Relaxed structures: HfTaTiVSi8

A uniaxial stress strained HfTaTiVSi8 along [010]. Positive strain is tensile. Indices refer to the conventional cell of the ordered crystal (Cm). The atoms and the rest of the lattice relaxed, so that the only stress is the imposed one.

HfTaTiVSi8 (Cm), -1% uniaxial strain along [010], relaxed in PBEsol (VASP):
{"group": "Cm", "cell": {"a": 15.379, "b": 3.51, "c": 7.177, "beta": 117.73}, "sites": [["Hf", "2a", 0.396, 0.5, 0.2714], ["Si", "2a", 0.0609, 0.5, 0.4266], ["Si", "2a", 0.0634, 0.5, 0.9469], ["Si", "2a", 0.244, 0, 0.1233], ["Si", "2a", 0.2453, 0.5, 0.3736], ["Si", "2a", 0.2494, 0, 0.6208], ["Si", "2a", 0.2503, 0.5, 0.8715], ["Si", "2a", 0.4427, 0, 0.0596], ["Si", "2a", 0.4442, 0, 0.5775], ["Ta", "2a", 0.1031, 0, 0.7262], ["Ti", "2a", 0.3939, 0.5, 0.7685], ["V", "2a", 0.1066, 0, 0.2341]]}

HfTaTiVSi8 (Cm), +1% uniaxial strain along [010], relaxed in PBEsol (VASP):
{"group": "Cm", "cell": {"a": 15.281, "b": 3.581, "c": 7.13, "beta": 117.72}, "sites": [["Hf", "2a", 0.3967, 0.5, 0.2721], ["Si", "2a", 0.0617, 0.5, 0.4271], ["Si", "2a", 0.0646, 0.5, 0.9485], ["Si", "2a", 0.2445, 0.5, 0.3731], ["Si", "2a", 0.2448, 0, 0.1246], ["Si", "2a", 0.2494, 0.5, 0.8702], ["Si", "2a", 0.2499, 0, 0.6208], ["Si", "2a", 0.4415, 0, 0.0582], ["Si", "2a", 0.4436, 0, 0.5769], ["Ta", "2a", 0.1026, 0, 0.7258], ["Ti", "2a", 0.3944, 0.5, 0.7689], ["V", "2a", 0.1063, 0, 0.2338]]}

HfTaTiVSi8 (Cm), +2% uniaxial strain along [010], relaxed in PBEsol (VASP):
{"group": "Cm", "cell": {"a": 15.236, "b": 3.617, "c": 7.105, "beta": 117.71}, "sites": [["Hf", "2a", 0.3971, 0.5, 0.2725], ["Si", "2a", 0.0621, 0.5, 0.4274], ["Si", "2a", 0.0652, 0.5, 0.9494], ["Si", "2a", 0.244, 0.5, 0.3727], ["Si", "2a", 0.2453, 0, 0.1254], ["Si", "2a", 0.2489, 0.5, 0.8696], ["Si", "2a", 0.25, 0, 0.6208], ["Si", "2a", 0.4409, 0, 0.0575], ["Si", "2a", 0.4434, 0, 0.5767], ["Ta", "2a", 0.1024, 0, 0.7259], ["Ti", "2a", 0.3945, 0.5, 0.769], ["V", "2a", 0.1061, 0, 0.2333]]}

HfTaTiVSi8 (Cm), +2% uniaxial strain along [010], other dimensions held, relaxed in PBEsol (VASP):
{"group": "Cm", "cell": {"a": 15.329, "b": 3.617, "c": 7.154, "beta": 117.73}, "sites": [["Hf", "2a", 0.3967, 0.5, 0.2721], ["Si", "2a", 0.0619, 0.5, 0.4275], ["Si", "2a", 0.0647, 0.5, 0.9485], ["Si", "2a", 0.2442, 0.5, 0.3728], ["Si", "2a", 0.245, 0, 0.1249], ["Si", "2a", 0.249, 0.5, 0.8698], ["Si", "2a", 0.2497, 0, 0.6206], ["Si", "2a", 0.4417, 0, 0.0584], ["Si", "2a", 0.4438, 0, 0.5769], ["Ta", "2a", 0.1026, 0, 0.7261], ["Ti", "2a", 0.3941, 0.5, 0.7686], ["V", "2a", 0.1065, 0, 0.2337]]}
